HfZrTa2Si4 (Pm)

This crystal was modelled from HfZrTi2Si4 (Pm; itself made from TiSi by substitution) by replacing Ti by Ta.

Structure relaxed by LDA in the program Quantum ESPRESSO. Relaxed separately: the machine-learned potential PET-OMat-S and PBEsol (VASP).

Computing times, on virtual CPUs of a shared server
Method | k-points | One run
LDA (Quantum ESPRESSO) | 7×9×5 | 2.1 min on 8 CPUs
PBEsol (VASP) | 7×9×5 | not given
r2SCAN (VASP) | 7×9×5 | not given
PET-OMat-S | n/a | under 1 s on 1 CPU
One run is the wall time to compute the 8-atom cell from scratch, at fixed geometry with those k-points, plus any analysis of its bands, orbitals and charges, which differs between methods.

The density of states is a broadened average over interpolated bands, and can be 20% or more from the value at the Fermi level itself.

Property | Method and value
Formation energy (eV/atom) | LDA gives −0.715, PET-OMat-S gives −0.655, PBEsol gives −0.718
Volume per atom (Å³) | LDA gives 15.60, PET-OMat-S gives 16.35, PBEsol gives 15.94
Bulk modulus (GPa) | PET-OMat-S gives 165
Density of states at E_F (states/eV per atom) | LDA gives 0.39, PBEsol gives 0.40

It has no band gap in LDA.

At 0 K, PET-OMat-S finds no imaginary vibration in a supercell of 64 atoms.

data_HfZrTa2Si4
_symmetry_space_group_name_H-M 'Pm'
_symmetry_Int_Tables_number 6
_cell_length_a 5.072
_cell_length_b 3.722
_cell_length_c 6.612
_cell_angle_alpha 90
_cell_angle_beta 90.16
_cell_angle_gamma 90
loop_
_atom_site_label
_atom_site_fract_x
_atom_site_fract_y
_atom_site_fract_z
Si1 0.8605 0.5 0.5521
Si2 0.1381 0 0.4663
Si3 0.3607 0 0.9471
Si4 0.6388 0.5 0.0348
Ta1 0.3757 0.5 0.6748
Ta2 0.873 0 0.8232
Zr1 0.1272 0.5 0.1756
Hf1 0.626 0 0.3262